SnVAsO6 (P312)

This crystal was modelled from PbVAsO6 (P312) by replacing Pb by Sn.

How was it computed?
r2SCAN: meta-GGA DFT (our DFT code), gave the structure
PBEsol: plane-wave DFT (our DFT code), relaxed for itself
PET-OMat-S: machine-learned potential, relaxed for itself

Computing times, on virtual CPUs of a shared AMD EPYC server
Method | k-points | One run
r2SCAN (our DFT code) | 7×7×6 | 82 s on 1 CPU
r2SCAN (VASP) | 7×7×6 | not given
PBEsol (our DFT code) | 7×7×6 | 56 s on 1 CPU
r2SCAN+SOC (VASP) | 7×7×6 | not given
r2SCAN+rVV10 (our DFT code) | 7×7×6 | 53 s on 1 CPU
TASK (VASP) | 7×7×6 | not given
HSE06 (our DFT code) | 7×7×6 | 2.8 min on 6 CPUs
PET-OMat-S | n/a | under 1 s on 1 CPU
PBEsol+DMFT (w2dynamics) | 10×10×10 | not given
One run is the wall time to compute the 9-atom cell from scratch, at fixed geometry with those k-points, plus any analysis of its bands, orbitals and charges, which differs between methods. DMFT's k-points and times are for primitive cells, which can have fewer atoms, and one run covers its bands and all the iterations of its loop.

r2SCAN tends to overstate a metal's moments. r2SCAN often misses the gap of magnetic compounds like this one. Bulk SnVAsO6 was computed with parallel spins. At its relaxed geometry under PBEsol, the lower of two antiparallel starts ends about 15 meV per magnetic atom lower, so the moment, gap and stability given are not the ground state's. That test may not hold for r2SCAN, which finds much larger moments.

Where are the atoms?
The crystal is trigonal (P312). Its primitive cell in POSCAR format:
SnVAsO6
1.0
4.9552 0 0
-2.4776 4.2914 0
0 0 4.402
O V As Sn
6 1 1 1
Direct
0.3587 0.019 0.7314
0.981 0.3397 0.7314
0.6603 0.6413 0.7314
0.981 0.6413 0.2686
0.6603 0.019 0.2686
0.3587 0.3397 0.2686
0.3333 0.6667 0.5
0.6667 0.3333 0.5
0 0 0

What does the calculation predict?
Property | r2SCAN | PBEsol | PET-OMat-S
Formation energy (eV/atom) | −1.830 | −1.690 | n/a
Spin moment per atom (μB) | 0.22 | 0.20 | n/a
Volume per atom (Å³) | 10.40 | 10.59 | 10.92
Bulk modulus (GPa) | n/a | 156 | 168

It has no band gap in r2SCAN, and the states at the Fermi level are mainly V d. The hybrid HSE06 in our DFT code disagrees on the bulk modulus, giving 225 GPa. Local-orbital PBEsol in the program CP2K has no result, as it didn't converge within the allowed steps. Dynamical mean-field theory (PBEsol+DMFT in w2dynamics; U = 5.8 eV and J = 0.64 eV on V d; a static U of 2 eV on As p and 8 eV on O p) describes the paramagnet at 600 K. Such results depend on U and J, and a gap is typically 0.6 eV off. The paramagnet is an insulator, whose states are 83% V d just below the gap and 66% just above. It has a gap of about 0.6 eV and unscreened d moments of up to 1.9 μB.

What is known of its stability?
At 0 K, r2SCAN finds no imaginary vibration at the zone centre.